Relaxed structures: Hf2Fe2Ir2AlGa

In Hf2Fe2Ir2AlGa, every Al atom was replaced by In or Tl. Each began in the structure of Hf2Fe2Ir2AlGa, and the atoms and the lattice relaxed within its symmetry.

Hf2Fe2Ir2AlGa (P-4m2), relaxed in r2SCAN (VASP):
{"group": "P-4m2", "cell": {"a": 4.342, "c": 12.283}, "sites": [["Al", "2g", 0, 0.5, 0.8754], ["Fe", "1a", 0, 0, 0], ["Fe", "1d", 0, 0, 0.5], ["Fe", "2f", 0.5, 0.5, 0.2491], ["Ga", "2g", 0, 0.5, 0.3746], ["Hf", "2g", 0, 0.5, 0.1251], ["Hf", "2g", 0, 0.5, 0.6249], ["Ir", "1b", 0.5, 0.5, 0], ["Ir", "1c", 0.5, 0.5, 0.5], ["Ir", "2e", 0, 0, 0.2485]]}

Hf2Fe2Ir2AlGa (P-4m2), relaxed in PBEsol (VASP):
{"group": "P-4m2", "cell": {"a": 4.322, "c": 12.224}, "sites": [["Al", "2g", 0, 0.5, 0.8754], ["Fe", "1a", 0, 0, 0], ["Fe", "1d", 0, 0, 0.5], ["Fe", "2f", 0.5, 0.5, 0.2493], ["Ga", "2g", 0, 0.5, 0.3746], ["Hf", "2g", 0, 0.5, 0.1252], ["Hf", "2g", 0, 0.5, 0.6248], ["Ir", "1b", 0.5, 0.5, 0], ["Ir", "1c", 0.5, 0.5, 0.5], ["Ir", "2e", 0, 0, 0.2487]]}

Hf2Fe2Ir2InGa (P-4m2), relaxed in PBEsol (VASP):
{"group": "P-4m2", "cell": {"a": 4.388, "c": 12.432}, "sites": [["Fe", "1a", 0, 0, 0], ["Fe", "1d", 0, 0, 0.5], ["Fe", "2f", 0.5, 0.5, 0.2582], ["Ga", "2g", 0, 0.5, 0.3771], ["Hf", "2g", 0, 0.5, 0.1294], ["Hf", "2g", 0, 0.5, 0.6203], ["In", "2g", 0, 0.5, 0.8722], ["Ir", "1b", 0.5, 0.5, 0], ["Ir", "1c", 0.5, 0.5, 0.5], ["Ir", "2e", 0, 0, 0.2587]]}

Hf2Fe2Ir2TlGa (P-4m2), relaxed in PBEsol (VASP):
{"group": "P-4m2", "cell": {"a": 4.397, "c": 12.541}, "sites": [["Fe", "1a", 0, 0, 0], ["Fe", "1d", 0, 0, 0.5], ["Fe", "2f", 0.5, 0.5, 0.2614], ["Ga", "2g", 0, 0.5, 0.3782], ["Hf", "2g", 0, 0.5, 0.1305], ["Hf", "2g", 0, 0.5, 0.619], ["Ir", "1b", 0.5, 0.5, 0], ["Ir", "1c", 0.5, 0.5, 0.5], ["Ir", "2e", 0, 0, 0.2627], ["Tl", "2g", 0, 0.5, 0.8707]]}

Hf2Fe2Ir2InGa (P-4m2), held on the lattice of Hf2Fe2Ir2AlGa, relaxed in r2SCAN (VASP):
{"group": "P-4m2", "cell": {"a": 4.342, "c": 12.281}, "sites": [["Fe", "1a", 0, 0, 0], ["Fe", "1d", 0, 0, 0.5], ["Fe", "2f", 0.5, 0.5, 0.258], ["Ga", "2g", 0, 0.5, 0.3771], ["Hf", "2g", 0, 0.5, 0.1294], ["Hf", "2g", 0, 0.5, 0.6203], ["In", "2g", 0, 0.5, 0.8723], ["Ir", "1b", 0.5, 0.5, 0], ["Ir", "1c", 0.5, 0.5, 0.5], ["Ir", "2e", 0, 0, 0.2587]]}

Hf2Fe2Ir2InGa (P-4m2), held on the lattice of Hf2Fe2Ir2AlGa, relaxed in PBEsol (VASP):
{"group": "P-4m2", "cell": {"a": 4.324, "c": 12.22}, "sites": [["Fe", "1a", 0, 0, 0], ["Fe", "1d", 0, 0, 0.5], ["Fe", "2f", 0.5, 0.5, 0.2581], ["Ga", "2g", 0, 0.5, 0.3772], ["Hf", "2g", 0, 0.5, 0.1294], ["Hf", "2g", 0, 0.5, 0.6204], ["In", "2g", 0, 0.5, 0.8722], ["Ir", "1b", 0.5, 0.5, 0], ["Ir", "1c", 0.5, 0.5, 0.5], ["Ir", "2e", 0, 0, 0.2586]]}
